Relaxed structures: RuCo3GeSi3

In RuCo3GeSi3, every Ru atom was replaced by Fe, Pd or Pt. Each began in the structure of RuCo3GeSi3, and the atoms and the lattice relaxed within its symmetry.

FeCo3GeSi3 (R3), spin-polarized, relaxed in PBEsol:
{"group": "R3", "cell": {"a": 6.267, "c": 7.723}, "sites": [["Co", "9b", 0.0189, 0.7619, 0.1185], ["Fe", "3a", 0, 0, 0.6444], ["Ge", "3a", 0, 0, 0.3444], ["Si", "9b", 0.1111, 0.3983, 0.5519]]}

PtCo3GeSi3 (R3), relaxed in PBEsol:
{"group": "R3", "cell": {"a": 6.392, "c": 7.998}, "sites": [["Co", "9b", 0.0275, 0.7628, 0.1126], ["Ge", "3a", 0, 0, 0.33], ["Pt", "3a", 0, 0, 0.6481], ["Si", "9b", 0.1025, 0.4057, 0.5614]]}
